Computed properties of HfW2MoO8 (P2/m)

HfW2MoO8 was derived from HfW2TiO8 (P2/m; itself made from TiO2 by substitution) by replacing Ti by Nb, then replacing Nb by Mo.

Structure relaxed by PBEsol in the program VASP.

Computing times, on virtual CPUs of a shared Intel Xeon (Granite Rapids) server
Method | k-points | One run
PBEsol (VASP) | 7×11×3 | not given
r2SCAN (our DFT code) | 7×11×3 | 91 s on 1 CPU
One run is the wall time to compute the 12-atom cell from scratch, at fixed geometry with those k-points, plus any analysis of its bands, orbitals and charges, which differs between methods.

A machine-learned potential finds that this structure, once disturbed, distorts and gains at least 7 meV per atom. The density of states is a broadened average over interpolated bands, and can be 20% or more from the value at the Fermi level itself.

The crystal is monoclinic (P2/m). Its primitive cell in POSCAR format:
HfW2MoO8
1.0
4.9146 0 0.0371
0 -2.8541 0
-0.0747 0 -9.7786
O Mo Hf W
8 1 1 2
Direct
0.3077 0.5 0.355
0.7987 0 0.3919
0.2241 0 0.1068
0.7196 0.5 0.1451
0.2804 0.5 0.8549
0.7759 0 0.8932
0.2013 0 0.6081
0.6923 0.5 0.645
0 0.5 0
0 0.5 0.5
0.5008 0 0.2444
0.4992 0 0.7556

Method | Formation energy (eV/atom) | Volume per atom (Å³) | Density of states within 0.4 eV of E_F (states/eV per atom)
PBEsol | −2.290 | 11.43 | 0.39

It has no band gap in PBEsol, and the states at the Fermi level are mainly W d and Mo d. The machine-learned potential MACE-MPA-0 has no result, as it relaxes the parent to another structure.

At 0 K, PBEsol in our DFT code finds no imaginary vibration at the zone centre.